Relaxed structures: AgTaF6

In AgTaF6, every Ag atom was replaced by Na, K or Au. Each began in the structure of AgTaF6, and the atoms and the lattice relaxed within its symmetry.

AgTaF6 (P42/mcm), relaxed in mBEEF (VASP):
{"group": "P4_2/mcm", "cell": {"a": 5.072, "c": 9.577}, "sites": [["Ag", "2b", 0, 0, 0.25], ["F", "4i", 0.2342, 0.2342, 0], ["F", "8o", 0.3108, 0.3108, 0.3603], ["Ta", "2c", 0.5, 0.5, 0]]}

NaTaF6 (P42/mcm), relaxed in mBEEF (VASP):
{"group": "P4_2/mcm", "cell": {"a": 4.867, "c": 9.204}, "sites": [["F", "4i", 0.2234, 0.2234, 0], ["F", "8o", 0.301, 0.301, 0.3558], ["Na", "2b", 0, 0, 0.25], ["Ta", "2c", 0.5, 0.5, 0]]}

KTaF6 (P42/mcm), relaxed in mBEEF (VASP):
{"group": "P4_2/mcm", "cell": {"a": 5.252, "c": 9.697}, "sites": [["F", "4i", 0.2423, 0.2423, 0], ["F", "8o", 0.3179, 0.3179, 0.3623], ["K", "2b", 0, 0, 0.25], ["Ta", "2c", 0.5, 0.5, 0]]}

AuTaF6 (P42/mcm), unstable to distortion according to a learned potential, relaxed in r2SCAN (our DFT code):
{"group": "P4_2/mcm", "cell": {"a": 5.048, "c": 9.477}, "sites": [["Au", "2b", 0, 0, 0.25], ["F", "4i", 0.2326, 0.2326, 0], ["F", "8o", 0.3099, 0.3099, 0.3585], ["Ta", "2c", 0.5, 0.5, 0]]}

AuTaF6 (P42/mcm), unstable to distortion according to a learned potential, relaxed in mBEEF (VASP):
{"group": "P4_2/mcm", "cell": {"a": 5.106, "c": 9.641}, "sites": [["Au", "2b", 0, 0, 0.25], ["F", "4i", 0.2362, 0.2362, 0], ["F", "8o", 0.3123, 0.3123, 0.3609], ["Ta", "2c", 0.5, 0.5, 0]]}

KTaF6 (P42/mcm), held on the lattice of AgTaF6, relaxed in r2SCAN (our DFT code):
{"group": "P4_2/mcm", "cell": {"a": 5.009, "c": 9.375}, "sites": [["F", "4i", 0.23, 0.23, 0], ["F", "8o", 0.3122, 0.3122, 0.3569], ["K", "2b", 0, 0, 0.25], ["Ta", "2c", 0.5, 0.5, 0]]}

KTaF6 (P42/mcm), held on the lattice of AgTaF6, relaxed in PBEsol (our DFT code):
{"group": "P4_2/mcm", "cell": {"a": 5.011, "c": 9.419}, "sites": [["F", "4i", 0.2302, 0.2302, 0], ["F", "8o", 0.3118, 0.3118, 0.3575], ["K", "2b", 0, 0, 0.25], ["Ta", "2c", 0.5, 0.5, 0]]}

KTaF6 (P42/mcm), held on the lattice of AgTaF6, relaxed in mBEEF (VASP):
{"group": "P4_2/mcm", "cell": {"a": 5.072, "c": 9.576}, "sites": [["F", "4i", 0.2335, 0.2335, 0], ["F", "8o", 0.3141, 0.3141, 0.3599], ["K", "2b", 0, 0, 0.25], ["Ta", "2c", 0.5, 0.5, 0]]}
